Relaxed structures: TiSnSSe3

The amount of Sc in TiSnSSe3 was varied, by putting it in place of one Ti atom in cells of 48 and 24 atoms. In each cell the atoms and the lattice relaxed.

TiSnSSe3 (Pm), relaxed in r2SCAN+D3(BJ):
{"group": "Pm", "cell": {"a": 6.038, "b": 3.63, "c": 6.49, "beta": 91.01}, "sites": [["S", "1b", 0.2309, 0.5, 0.1571], ["Se", "1a", 0.259, 0, 0.6739], ["Se", "1a", 0.7439, 0, 0.3069], ["Se", "1b", 0.7543, 0.5, 0.8507], ["Sn", "1b", 0.9853, 0.5, 0.5068], ["Ti", "1a", 0.0266, 0, 0.0046]]}

Sc substituting for Ti in TiSnSSe3 (Pm), 12.5% Sc, relaxed in r2SCAN+D3(BJ):
48
Lattice="5.9247 7.296 -6.4332 5.9247 -7.296 -6.4332 -6.096 -7.296 -6.5839" pbc="T T T"
Sn 5.688 -5.481 -16.277
Se 4.284 -3.658 -14.959
Se 4.273 -7.296 -14.944
S 1.248 -12.643 -14.085
S 1.248 -1.949 -14.085
S 1.211 -9.091 -14.035
S 1.211 -5.501 -14.035
S 7.207 -1.827 -13.95
S 7.218 -5.474 -13.911
Ti 0.008 -10.918 -13.066
Ti 0.008 -3.674 -13.066
Ti -0.019 -7.296 -13.04
Ti 5.994 -3.682 -12.975
Se 4.387 -5.467 -11.961
Se 4.365 -1.824 -11.982
Se 1.416 -10.937 -10.886
Se 1.416 -7.296 -10.882
Se 1.416 -3.655 -10.886
Se 7.42 -3.635 -10.812
Se 1.457 0 -10.757
Se 7.418 0 -10.813
Sn -0.212 -9.12 -9.807
Sn -0.212 -5.472 -9.807
Sn -0.237 -1.815 -9.844
Sn 5.833 -5.466 -9.685
Sn 5.779 -1.824 -9.744
Sn 5.779 1.824 -9.744
Se -1.654 -7.296 -8.524
Se 4.315 -7.296 -8.542
Se -1.641 -3.638 -8.526
Se 4.345 -3.631 -8.449
Se 4.361 0 -8.439
Se 4.345 3.631 -8.449
S 1.282 -5.469 -7.517
S 1.294 -1.822 -7.478
Sc -5.972 -7.296 -6.606
Ti 0.073 -7.296 -6.546
Ti 0.069 -3.614 -6.541
Ti 0.058 0 -6.529
Se -1.56 -5.472 -5.549
Se -1.538 -1.829 -5.528
Se 4.457 -1.801 -5.468
Se 4.457 1.801 -5.468
Se 4.417 -5.376 -5.45
Se 4.417 5.376 -5.45
Se 1.495 -3.661 -4.378
Se 1.504 0 -4.378
Sn -0.092 -1.83 -3.251

Sc substituting for Ti in TiSnSSe3 (Pm), 12.5% Sc, relaxed in PBE+D3(BJ):
48
Lattice="5.6988 7.259 -6.457 5.6988 -7.259 -6.457 -5.8721 -7.259 -6.6161" pbc="T T T"
Sn 5.493 -5.45 -16.327
Se 4.033 -7.259 -14.976
Se 4.029 -3.65 -14.981
S 1.253 -12.571 -14.143
S 1.226 -9.044 -14.098
S 1.226 -5.474 -14.098
S 1.253 -1.947 -14.143
S 6.994 -5.444 -13.975
S 6.989 -1.815 -14.006
Ti -0.013 -10.853 -13.128
Ti -0.031 -7.259 -13.106
Ti -0.013 -3.665 -13.128
Ti 5.747 -3.64 -13.046
Se 4.152 -9.076 -12.01
Se 4.152 -5.442 -12.01
Se 4.136 -1.816 -12.02
Se 1.432 -10.872 -10.982
Se 1.428 -7.259 -10.987
Se 1.432 -3.647 -10.982
Se 7.202 -3.632 -10.906
Se 7.213 0 -10.911
Se 1.497 0 -10.848
Sn -0.206 -1.809 -9.87
Sn -0.211 -9.071 -9.837
Sn -0.211 -5.447 -9.837
Sn 5.581 -1.812 -9.757
Sn 5.581 1.812 -9.757
Sn 5.592 -5.436 -9.716
Se -1.682 -7.259 -8.508
Se 4.065 -7.259 -8.522
Se -1.669 -3.609 -8.524
Se 4.095 -3.607 -8.436
Se 4.118 0 -8.418
Se 4.095 3.607 -8.436
S 1.29 -5.444 -7.549
S 1.296 -1.815 -7.518
Sc -5.726 -7.259 -6.647
Ti 0.049 -7.259 -6.58
Ti 0.049 -3.619 -6.589
Ti 0.045 0 -6.573
Se -1.563 -5.443 -5.563
Se 4.2 -5.356 -5.468
Se 4.222 -1.791 -5.486
Se 4.222 1.791 -5.486
Se 4.2 5.356 -5.468
Se 1.504 -3.627 -4.449
Se 1.505 0 -4.44
Sn -0.107 -1.823 -3.259

Sc substituting for Ti in TiSnSSe3 (Pm), 25% Sc, relaxed in r2SCAN+D3(BJ):
24
Lattice="-5.7719 0 6.4015 6.0876 0 6.6794 5.9297 7.3579 0.139" pbc="T T T"
Se 4.405 5.42 1.107
Se 1.588 3.619 2.113
Se 1.587 0 2.255
Sn -0.107 1.831 3.148
Sn 5.823 5.527 3.287
Se -1.443 0 4.537
Se 4.515 3.669 4.639
S 1.56 5.385 5.492
S 1.524 1.803 5.569
S 7.454 5.555 5.708
Sc -5.669 0 6.366
Ti 0.275 0 6.513
Ti 0.291 3.572 6.485
Ti 6.22 3.786 6.624
Se -1.246 1.814 7.568
Se 4.563 1.937 7.648
Se 4.684 5.544 7.707
Se 1.803 0 8.653
Se 1.746 3.739 8.654
Sn 0.299 1.846 9.861
Sn 6.229 5.512 10
Se -1.265 0 10.935
Se 4.673 3.689 11.179
S 1.718 1.973 12.033

Sc substituting for Ti in TiSnSSe3 (Pm), 25% Sc, relaxed in PBE+D3(BJ):
24
Lattice="-5.5743 0 6.4049 5.899 0 6.7009 5.7366 7.329 0.148" pbc="T T T"
Se 4.228 5.41 1.125
Se 1.604 3.623 2.071
Se 1.639 0 2.22
Sn -0.064 1.824 3.191
Sn 5.673 5.505 3.339
Se -1.469 0 4.572
Se 4.293 3.649 4.69
S 1.516 1.795 5.547
S 1.577 5.357 5.517
S 7.253 5.534 5.695
Sc -5.441 0 6.372
Ti 0.253 0 6.514
Ti 0.275 3.572 6.485
Ti 6.012 3.757 6.633
Se -1.258 1.81 7.585
Se 4.39 1.919 7.678
Se 4.479 5.519 7.733
Se 1.813 0 8.616
Se 1.766 3.706 8.624
Sn 0.296 1.837 9.883
Sn 6.033 5.492 10.031
Se -1.274 0 11.018
Se 4.456 3.68 11.243
S 1.74 1.972 12.07
